Computed properties of Hf2TiCoV4Ge4 (Amm2)

This crystal was built from HfTiV2Ge2 (I4mm) by replacing 50% of the Ti by Co in an ordered pattern.

Our DFT code relaxed the cell in r2SCAN, with our DFT code's soft PAW datasets, plane waves to 500 eV, Gaussian smearing of 0.1 eV. A copy was also relaxed with the hybrid HSE06 (our DFT code), PBEsol (our DFT code) and the machine-learned potential PET-OMat-S.

Computing times, on virtual CPUs of a shared AMD EPYC server
Method | k-points | One run
r2SCAN (our DFT code) | 7×7×7 | 3.5 min on 1 CPU
PBEsol (our DFT code) | 7×7×7 | 2.4 min on 1 CPU
SCAN+rVV10 (VASP) | 7×7×7 | not given
r2SCAN+rVV10 (our DFT code) | 7×7×7 | 2.1 min on 1 CPU
HSE06 (our DFT code) | 7×7×7 | 81 s on 16 CPUs
PET-OMat-S | n/a | under 1 s on 1 CPU
One run is the wall time to compute the 12-atom cell from scratch, at fixed geometry with those k-points, plus any analysis of its bands, orbitals and charges, which differs between methods.

The properties listed below are for a state with no moment on Co. HSE06 tends to make a metal's bands too wide and its moments too large, so a GGA is often nearer to measurement. The density of states is a broadened average over interpolated bands, and can be 20% or more from the value at the Fermi level itself.

The crystal is orthorhombic (Amm2). Its primitive cell in fractional coordinates:
a, b, c = 5.152, 5.15, 7.483 Å; α, β, γ = 90°, 110.14°, 90°
Co 0.6744 0 0.3489
Ti 0.1449 0.5 0.2898
V 0.5664 0.2534 0.6361
V 0.0698 0.7466 0.6361
V 0.0698 0.2534 0.6361
V 0.5664 0.7466 0.6361
Ge 0.9504 0.5 0.9008
Ge 0.4492 0 0.8984
Ge 0.6856 0.5 0.3712
Ge 0.1857 0 0.3713
Hf 0.9966 0 0.9931
Hf 0.4974 0.5 0.9948

Property | r2SCAN | HSE06 | PBEsol | PET-OMat-S
Formation energy (eV/atom) | −0.414 | −0.422 | −0.436 | −0.401
Volume per atom (Å³) | 15.53 | 15.40 | 15.20 | 15.68
Bulk modulus (GPa) | n/a | n/a | n/a | 138
Density of states within 0.4 eV of E_F (states/eV per atom) | 0.68 | 0.46 | 0.74 | n/a

It has no band gap in r2SCAN, and the states at the Fermi level are mainly V d and Co d. It has none in HSE06 either.

At 0 K, r2SCAN finds it unstable, with imaginary vibration at the zone centre (down to 35i cm⁻¹).